Crystal record: Nb2S3Te (Pmn21)

This crystal was built from W2S3Te (Pmn21; itself made from WS2 by substitution) by replacing W by Nb.

How was it computed?
The geometry is from PBE+D3(BJ) (our DFT code, 420 eV cutoff) under symmetry constraints. Values from r2SCAN+D3(BJ) (our DFT code) follow a separate relaxation.

Computing times, on virtual CPUs of a shared Intel Xeon (Granite Rapids) server
Method | k-points | One run
PBE+D3(BJ) (our DFT code) | 10×6×3 | 3.2 min on 1 CPU
r2SCAN+D3(BJ) (our DFT code) | 10×6×3 | 3.3 min on 2 CPUs
One run is the wall time to compute the 12-atom cell from scratch, at fixed geometry with those k-points, plus any analysis of its bands, orbitals and charges, which differs between methods.

The density of states is a broadened average over interpolated bands, and can be 20% or more from the value at the Fermi level itself. The formation energy's elemental references include the S8 molecule.

Where are the atoms?
The crystal is orthorhombic (Pmn21). Its primitive cell in POSCAR format:
Nb2S3Te
1.0
3.2841 0 0
0 5.894 0
0 0 12.7633
S Te Nb
6 2 4
Direct
0 0.0576 0.8706
0.5 0.9424 0.3706
0.5 0.5552 0.6333
0 0.4448 0.1333
0.5 0.5551 0.8829
0 0.4449 0.3829
0 0.0619 0.5978
0.5 0.9381 0.0978
0 0.1299 0.2586
0.5 0.8701 0.7586
0.5 0.5984 0.2569
0 0.4016 0.7569

What does the calculation predict?
Property | PBE+D3(BJ) | r2SCAN+D3(BJ)
Formation energy (eV/atom) | −0.992 | −1.087
Volume per atom (Å³) | 20.59 | 21.58
Bulk modulus (GPa) | 47 | n/a
Density of states within 0.4 eV of E_F (states/eV per atom) | 0.66 | 0.62
Shear modulus (GPa) | 22 | n/a
Highest phonon at Γ (cm⁻¹) | 388 | n/a

It has no band gap in PBE+D3(BJ), and the states at the Fermi level are mainly Nb d. Local-orbital vdW-DF2 in the program SIESTA has no result, as its relaxation didn't settle in 14 steps.

What is known of its stability?
At 0 K, PBE+D3(BJ) finds no imaginary vibration at the zone centre.